Monoclinic VRh from first principles

VRh was modelled from NbRh (P2/m) by replacing Nb by V.

Method
Structure relaxed by r2SCAN in our DFT code. Relaxed separately: the hybrid HSE06 (our DFT code), PBEsol (our DFT code) and the machine-learned potential PET-OMat-S.

Computing times, on virtual CPUs of a shared AMD EPYC server
Method | k-points | One run
r2SCAN (our DFT code) | 8×12×5 | 65 s on 1 CPU
PBEsol (our DFT code) | 8×12×5 | 88 s on 1 CPU
HLE17 (VASP) | 8×12×5 | not given
r2SCAN (our DFT code, second run) | 8×12×5 | 35 s on 1 CPU
HSE06 (our DFT code) | 7×10×4 | 41 s on 4 CPUs
HISS (our DFT code) | 7×10×4 | 43 s on 4 CPUs
PET-OMat-S | n/a | under 1 s on 1 CPU
One run is the wall time to compute the 6-atom cell from scratch, at fixed geometry with those k-points, plus any analysis of its bands, orbitals and charges, which differs between methods.

HSE06 tends to make a metal's bands too wide and its moments too large, so a GGA is often nearer to measurement. The density of states is a broadened average over interpolated bands, and can be 20% or more from the value at the Fermi level itself.

Structure
The crystal is monoclinic (P2/m). Its primitive cell in fractional coordinates:
a, b, c = 4.483, 2.754, 6.537 Å; α, β, γ = 90°, 95.63°, 90°
V 0 0 0
V 0.2779 0 0.6895
V 0.7221 0 0.3105
Rh 0.5 0.5 0
Rh 0.2187 0.5 0.3539
Rh 0.7813 0.5 0.6461

Stability
At 0 K, r2SCAN finds no imaginary vibration at the zone centre.

Properties
Property | r2SCAN | HSE06 | PBEsol | PET-OMat-S
Formation energy (eV/atom) | −0.430 | −0.530 | −0.397 | −0.383
Volume per atom (Å³) | 13.39 | 13.21 | 13.17 | 13.68
Bulk modulus (GPa) | n/a | 262 | 257 | 219
Density of states at E_F (states/eV per atom) | 0.70 | 0.44 | 0.74 | n/a
Shear modulus (GPa) | n/a | 104 | 106 | 90
Debye temperature from elasticity (K) | n/a | 462 | 467 | 433
Highest phonon at Γ (cm⁻¹) | 294 | 304 | 296 | 281

It has no band gap in r2SCAN, and the states at the Fermi level are mainly V d and Rh d. It has none in HSE06 or HISS either.